Crystal record: InAl4As3Sb2 (R3m)

InAl4As3Sb2 was derived from GaAl4As3Sb2 (R3m; itself made from AlAs by substitution) by replacing Ga by In.

We optimised the atoms and lattice with plane-wave PBEsol in VASP, keeping the symmetry. For comparison we relaxed it with the machine-learned potential PET-OMat-S.

Computing times, on virtual CPUs of a shared server
Method | k-points | One run
PBEsol (VASP) | 7×7×7 | 5 min on 2 CPUs
PET-OMat-S | n/a | under 1 s on 1 CPU
One run is the wall time to compute the 10-atom cell from scratch, at fixed geometry with those k-points, plus any analysis of its bands, orbitals and charges, which differs between methods.

{"space_group": "R3m (No. 160, hexagonal axes)", "abc_angstrom": [4.213, 4.213, 51.636], "angles": [90, 90, 120], "sites": [["Al", "3a", 0, 0, 0.9996], ["Al", "3a", 0, 0, 0.6045], ["Al", "3a", 0, 0, 0.2008], ["Al", "3a", 0, 0, 0.797], ["In", "3a", 0, 0, 0.3985], ["As", "3a", 0, 0, 0.6522], ["As", "3a", 0, 0, 0.4497], ["As", "3a", 0, 0, 0.047], ["Sb", "3a", 0, 0, 0.2522], ["Sb", "3a", 0, 0, 0.8486]]}

In has 4 As at 2.61 to 2.64 Å.

Property | PBEsol | PET-OMat-S
Band gap (eV) | 0.39 | n/a
Formation energy (eV/atom) | −0.225 | −0.266
Volume per atom (Å³) | 26.46 | 27.35
Bulk modulus (GPa) | n/a | 54
Harmonic-mean electron mass (m_e) | 0.076 | n/a
Harmonic-mean hole mass (m_e) | 0.18 | n/a

In PBEsol the gap is direct; the valence edge is mainly Sb p; the conduction edge is mainly As s and Al s. mBJ in the program VASP has no result, as it failed a test of convergence.

At 0 K, PET-OMat-S finds no imaginary vibration in a supercell of 40 atoms.